Relaxed structures: V2Al

In V2Al, every V atom was replaced by Ti, Mo or Ta. Each began in the structure of V2Al, and the atoms and the lattice relaxed within its symmetry.

V2Al (Cmcm), relaxed in SCAN+rVV10 (VASP):
{"group": "Cmcm", "cell": {"a": 4.239, "b": 9.35, "c": 4.167}, "sites": [["Al", "4c", 0, 0.4116, 0.75], ["V", "4c", 0, 0.0919, 0.75], ["V", "4c", 0, 0.2466, 0.25]]}

V2Al (Cmcm), relaxed in r2SCAN+D3(BJ) (our DFT code):
{"group": "Cmcm", "cell": {"a": 4.228, "b": 9.315, "c": 4.137}, "sites": [["Al", "4c", 0, 0.4124, 0.75], ["V", "4c", 0, 0.0912, 0.75], ["V", "4c", 0, 0.2459, 0.25]]}

Ti2Al (Cmcm), relaxed in r2SCAN (our DFT code):
{"group": "Cmcm", "cell": {"a": 3.866, "b": 12.695, "c": 4.027}, "sites": [["Al", "4c", 0, 0.4153, 0.25], ["Ti", "4c", 0, 0.0821, 0.25], ["Ti", "4c", 0, 0.2454, 0.75]]}

Ti2Al (Cmcm), relaxed in PBEsol (our DFT code):
{"group": "Cmcm", "cell": {"a": 3.853, "b": 12.55, "c": 3.994}, "sites": [["Al", "4c", 0, 0.415, 0.25], ["Ti", "4c", 0, 0.0824, 0.25], ["Ti", "4c", 0, 0.2458, 0.75]]}

Ti2Al (Cmcm), relaxed in r2SCAN+D3(BJ) (our DFT code):
{"group": "Cmcm", "cell": {"a": 3.845, "b": 12.598, "c": 3.999}, "sites": [["Al", "4c", 0, 0.4155, 0.25], ["Ti", "4c", 0, 0.082, 0.25], ["Ti", "4c", 0, 0.2453, 0.75]]}

Ti2Al (Cmcm), relaxed in HSE06 (our DFT code):
{"group": "Cmcm", "cell": {"a": 3.847, "b": 12.689, "c": 4.036}, "sites": [["Al", "4c", 0, 0.4146, 0.25], ["Ti", "4c", 0, 0.0826, 0.25], ["Ti", "4c", 0, 0.2451, 0.75]]}

Mo2Al (Cmcm), relaxed in PBEsol (our DFT code):
{"group": "Cmcm", "cell": {"a": 4.453, "b": 9.078, "c": 4.492}, "sites": [["Al", "4c", 0, 0.4183, 0.25], ["Mo", "4c", 0, 0.0944, 0.25], ["Mo", "4c", 0, 0.2512, 0.75]]}

Mo2Al (Cmcm), relaxed in SCAN+rVV10 (VASP):
{"group": "Cmcm", "cell": {"a": 4.455, "b": 9.138, "c": 4.499}, "sites": [["Al", "4c", 0, 0.4183, 0.25], ["Mo", "4c", 0, 0.0946, 0.25], ["Mo", "4c", 0, 0.2513, 0.75]]}

Mo2Al (Cmcm), relaxed in r2SCAN+D3(BJ) (our DFT code):
{"group": "Cmcm", "cell": {"a": 4.449, "b": 9.119, "c": 4.486}, "sites": [["Al", "4c", 0, 0.4189, 0.25], ["Mo", "4c", 0, 0.0942, 0.25], ["Mo", "4c", 0, 0.2515, 0.75]]}

Mo2Al (Cmcm), relaxed in HSE06 (our DFT code):
{"group": "Cmcm", "cell": {"a": 4.447, "b": 9.134, "c": 4.492}, "sites": [["Al", "4c", 0, 0.4188, 0.25], ["Mo", "4c", 0, 0.0959, 0.25], ["Mo", "4c", 0, 0.252, 0.75]]}

Mo2Al (Cmcm), relaxed in LDA (CP2K):
{"group": "Cmcm", "cell": {"a": 4.423, "b": 8.996, "c": 4.459}, "sites": [["Al", "4c", 0, 0.4188, 0.25], ["Mo", "4c", 0, 0.094, 0.25], ["Mo", "4c", 0, 0.2515, 0.75]]}

Ta2Al (Cmcm), relaxed in r2SCAN (our DFT code):
{"group": "Cmcm", "cell": {"a": 4.026, "b": 12.9, "c": 3.973}, "sites": [["Al", "4c", 0, 0.4146, 0.75], ["Ta", "4c", 0, 0.0787, 0.75], ["Ta", "4c", 0, 0.2463, 0.25]]}

Ta2Al (Cmcm), relaxed in PBEsol (our DFT code):
{"group": "Cmcm", "cell": {"a": 4.001, "b": 12.839, "c": 3.955}, "sites": [["Al", "4c", 0, 0.4145, 0.75], ["Ta", "4c", 0, 0.0787, 0.75], ["Ta", "4c", 0, 0.2467, 0.25]]}

Ta2Al (Cmcm), relaxed in r2SCAN+D3(BJ) (our DFT code):
{"group": "Cmcm", "cell": {"a": 4.0, "b": 12.856, "c": 3.958}, "sites": [["Al", "4c", 0, 0.4148, 0.75], ["Ta", "4c", 0, 0.0786, 0.75], ["Ta", "4c", 0, 0.2464, 0.25]]}

Ta2Al (Cmcm), relaxed in HSE06 (our DFT code):
{"group": "Cmcm", "cell": {"a": 4.028, "b": 12.906, "c": 3.974}, "sites": [["Al", "4c", 0, 0.4142, 0.75], ["Ta", "4c", 0, 0.0789, 0.75], ["Ta", "4c", 0, 0.2463, 0.25]]}

Ti2Al (Cmcm), held on the lattice of V2Al, spin-polarized, relaxed in r2SCAN (our DFT code):
{"group": "Cmcm", "cell": {"a": 4.251, "b": 9.385, "c": 4.161}, "sites": [["Al", "4c", 0, 0.4158, 0.75], ["Ti", "4c", 0, 0.0825, 0.75], ["Ti", "4c", 0, 0.2471, 0.25]]}

Ti2Al (Cmcm), held on the lattice of V2Al, spin-polarized, relaxed in PBEsol (our DFT code):
{"group": "Cmcm", "cell": {"a": 4.236, "b": 9.299, "c": 4.144}, "sites": [["Al", "4c", 0, 0.4161, 0.75], ["Ti", "4c", 0, 0.0795, 0.75], ["Ti", "4c", 0, 0.2453, 0.25]]}

Ti2Al (Cmcm), held on the lattice of V2Al, spin-polarized, relaxed in r2SCAN+D3(BJ) (our DFT code):
{"group": "Cmcm", "cell": {"a": 4.227, "b": 9.314, "c": 4.138}, "sites": [["Al", "4c", 0, 0.4161, 0.75], ["Ti", "4c", 0, 0.0824, 0.75], ["Ti", "4c", 0, 0.247, 0.25]]}

Ti2Al (Cmcm), held on the lattice of V2Al, spin-polarized, relaxed in HSE06 (our DFT code):
{"group": "Cmcm", "cell": {"a": 4.233, "b": 9.386, "c": 4.132}, "sites": [["Al", "4c", 0, 0.4144, 0.75], ["Ti", "4c", 0, 0.0808, 0.75], ["Ti", "4c", 0, 0.248, 0.25]]}
